Relaxed structures: Ba4SbICl4

A uniaxial stress strained Ba4SbICl4 along [010]. Positive strain is tensile. Indices refer to the conventional cell of the ordered crystal (Cm). The atoms and the rest of the lattice relaxed, so that the only stress is the imposed one.

Ba4SbICl4 (Cm), +0.5% uniaxial strain along [010], relaxed in r2SCAN:
{"group": "Cm", "cell": {"a": 19.123, "b": 4.956, "c": 8.246, "beta": 91.61}, "sites": [["Ba", "2a", 0.0412, 0.5, 0.2737], ["Ba", "2a", 0.1429, 0, 0.8178], ["Ba", "2a", 0.3252, 0.5, 0.1856], ["Ba", "2a", 0.4324, 0, 0.7531], ["Cl", "2a", 0.0222, 0, 0.5389], ["Cl", "2a", 0.1694, 0.5, 0.0438], ["Cl", "2a", 0.2994, 0, 0.9498], ["Cl", "2a", 0.3796, 0, 0.388], ["I", "2a", 0.2019, 0.5, 0.5375], ["Sb", "2a", 0.4857, 0.5, 0.0117]]}

Ba4SbICl4 (Cm), +0.5% uniaxial strain along [010], relaxed in PBEsol:
{"group": "Cm", "cell": {"a": 18.817, "b": 4.867, "c": 8.114, "beta": 91.31}, "sites": [["Ba", "2a", 0.0414, 0.5, 0.2757], ["Ba", "2a", 0.1432, 0, 0.817], ["Ba", "2a", 0.3247, 0.5, 0.186], ["Ba", "2a", 0.4332, 0, 0.7522], ["Cl", "2a", 0.0216, 0, 0.5411], ["Cl", "2a", 0.1693, 0.5, 0.0431], ["Cl", "2a", 0.3, 0, 0.9493], ["Cl", "2a", 0.3798, 0, 0.3874], ["I", "2a", 0.2009, 0.5, 0.5353], ["Sb", "2a", 0.4859, 0.5, 0.0129]]}

Ba4SbICl4 (Cm), +1% uniaxial strain along [010], relaxed in r2SCAN:
{"group": "Cm", "cell": {"a": 19.092, "b": 4.981, "c": 8.236, "beta": 91.69}, "sites": [["Ba", "2a", 0.0412, 0.5, 0.2734], ["Ba", "2a", 0.143, 0, 0.8176], ["Ba", "2a", 0.3252, 0.5, 0.1861], ["Ba", "2a", 0.4324, 0, 0.7536], ["Cl", "2a", 0.0223, 0, 0.5381], ["Cl", "2a", 0.1693, 0.5, 0.0426], ["Cl", "2a", 0.2994, 0, 0.9512], ["Cl", "2a", 0.3796, 0, 0.3879], ["I", "2a", 0.202, 0.5, 0.5379], ["Sb", "2a", 0.4857, 0.5, 0.0116]]}

Ba4SbICl4 (Cm), +1% uniaxial strain along [010], relaxed in PBEsol:
{"group": "Cm", "cell": {"a": 18.787, "b": 4.891, "c": 8.103, "beta": 91.38}, "sites": [["Ba", "2a", 0.0414, 0.5, 0.2754], ["Ba", "2a", 0.1433, 0, 0.8167], ["Ba", "2a", 0.3246, 0.5, 0.1865], ["Ba", "2a", 0.4332, 0, 0.7526], ["Cl", "2a", 0.0217, 0, 0.5403], ["Cl", "2a", 0.1692, 0.5, 0.0419], ["Cl", "2a", 0.3001, 0, 0.9506], ["Cl", "2a", 0.3797, 0, 0.3874], ["I", "2a", 0.201, 0.5, 0.5357], ["Sb", "2a", 0.4859, 0.5, 0.0129]]}

Ba4SbICl4 (Cm), +1.5% uniaxial strain along [010], relaxed in r2SCAN:
{"group": "Cm", "cell": {"a": 19.06, "b": 5.006, "c": 8.226, "beta": 91.78}, "sites": [["Ba", "2a", 0.0412, 0.5, 0.2732], ["Ba", "2a", 0.143, 0, 0.8173], ["Ba", "2a", 0.3252, 0.5, 0.1866], ["Ba", "2a", 0.4322, 0, 0.7541], ["Cl", "2a", 0.0225, 0, 0.5372], ["Cl", "2a", 0.1692, 0.5, 0.0415], ["Cl", "2a", 0.2994, 0, 0.9526], ["Cl", "2a", 0.3796, 0, 0.3878], ["I", "2a", 0.2023, 0.5, 0.5384], ["Sb", "2a", 0.4856, 0.5, 0.0114]]}

Ba4SbICl4 (Cm), +1.5% uniaxial strain along [010], relaxed in PBEsol:
{"group": "Cm", "cell": {"a": 18.756, "b": 4.915, "c": 8.092, "beta": 91.46}, "sites": [["Ba", "2a", 0.0413, 0.5, 0.2751], ["Ba", "2a", 0.1434, 0, 0.8165], ["Ba", "2a", 0.3246, 0.5, 0.1869], ["Ba", "2a", 0.4332, 0, 0.753], ["Cl", "2a", 0.0218, 0, 0.5395], ["Cl", "2a", 0.169, 0.5, 0.0408], ["Cl", "2a", 0.3001, 0, 0.9519], ["Cl", "2a", 0.3796, 0, 0.3873], ["I", "2a", 0.2011, 0.5, 0.5361], ["Sb", "2a", 0.4859, 0.5, 0.0128]]}

Ba4SbICl4 (Cm), +1.5% uniaxial strain along [010], other dimensions held, relaxed in r2SCAN:
{"group": "Cm", "cell": {"a": 19.152, "b": 5.006, "c": 8.257, "beta": 91.55}, "sites": [["Ba", "2a", 0.0409, 0.5, 0.2727], ["Ba", "2a", 0.1431, 0, 0.8179], ["Ba", "2a", 0.3253, 0.5, 0.1861], ["Ba", "2a", 0.4326, 0, 0.7542], ["Cl", "2a", 0.0227, 0, 0.5381], ["Cl", "2a", 0.1694, 0.5, 0.0421], ["Cl", "2a", 0.2996, 0, 0.952], ["Cl", "2a", 0.3797, 0, 0.3881], ["I", "2a", 0.2011, 0.5, 0.5377], ["Sb", "2a", 0.4856, 0.5, 0.0114]]}

Ba4SbICl4 (Cm), +1.5% uniaxial strain along [010], other dimensions held, relaxed in PBEsol:
{"group": "Cm", "cell": {"a": 18.848, "b": 4.915, "c": 8.125, "beta": 91.24}, "sites": [["Ba", "2a", 0.0411, 0.5, 0.2745], ["Ba", "2a", 0.1435, 0, 0.817], ["Ba", "2a", 0.3247, 0.5, 0.1865], ["Ba", "2a", 0.4335, 0, 0.7532], ["Cl", "2a", 0.022, 0, 0.5403], ["Cl", "2a", 0.1693, 0.5, 0.0414], ["Cl", "2a", 0.3002, 0, 0.9515], ["Cl", "2a", 0.3798, 0, 0.3876], ["I", "2a", 0.2, 0.5, 0.5355], ["Sb", "2a", 0.4859, 0.5, 0.0126]]}
